Relaxed structures: LaS

In LaS, every La atom was replaced by Mn, Y or Ce. Each began in the structure of LaS, and the atoms and the lattice relaxed within its symmetry.

LaS (Fm-3m), relaxed in vdW-DF3-opt1 (Quantum ESPRESSO):
{"group": "Fm-3m", "cell": {"a": 5.827}, "sites": [["La", "4a", 0, 0, 0], ["S", "4b", 0, 0, 0.5]]}

LaS (Fm-3m), relaxed in HSE06 (our DFT code):
{"group": "Fm-3m", "cell": {"a": 5.857}, "sites": [["La", "4a", 0, 0, 0], ["S", "4b", 0, 0, 0.5]]}

LaS (Fm-3m), relaxed in AM05 (SIESTA):
{"group": "Fm-3m", "cell": {"a": 5.837}, "sites": [["La", "4a", 0, 0, 0], ["S", "4b", 0, 0, 0.5]]}

MnS (Fm-3m), spin-polarized, not the ground state, relaxed in HSE06 (our DFT code):
{"group": "Fm-3m", "cell": {"a": 5.243}, "sites": [["Mn", "4a", 0, 0, 0], ["S", "4b", 0, 0, 0.5]]}

YS (Fm-3m), relaxed in vdW-DF3-opt1 (Quantum ESPRESSO):
{"group": "Fm-3m", "cell": {"a": 5.482}, "sites": [["S", "4b", 0, 0, 0.5], ["Y", "4a", 0, 0, 0]]}

CeS (Fm-3m), relaxed in WC (GPAW):
{"group": "Fm-3m", "cell": {"a": 5.619}, "sites": [["Ce", "4a", 0, 0, 0], ["S", "4b", 0, 0, 0.5]]}

CeS (Fm-3m), relaxed in r2SCAN (our DFT code):
{"group": "Fm-3m", "cell": {"a": 5.686}, "sites": [["Ce", "4a", 0, 0, 0], ["S", "4b", 0, 0, 0.5]]}

CeS (Fm-3m), relaxed in HSE06 (our DFT code):
{"group": "Fm-3m", "cell": {"a": 5.588}, "sites": [["Ce", "4a", 0, 0, 0], ["S", "4b", 0, 0, 0.5]]}

YS (Fm-3m), held on the lattice of LaS, relaxed in PBEsol (VASP):
{"group": "Fm-3m", "cell": {"a": 5.804}, "sites": [["S", "4b", 0, 0, 0.5], ["Y", "4a", 0, 0, 0]]}

YS (Fm-3m), held on the lattice of LaS, relaxed in r2SCAN (our DFT code):
{"group": "Fm-3m", "cell": {"a": 5.889}, "sites": [["S", "4b", 0, 0, 0.5], ["Y", "4a", 0, 0, 0]]}

YS (Fm-3m), held on the lattice of LaS, relaxed in HSE06 (our DFT code):
{"group": "Fm-3m", "cell": {"a": 5.857}, "sites": [["S", "4b", 0, 0, 0.5], ["Y", "4a", 0, 0, 0]]}
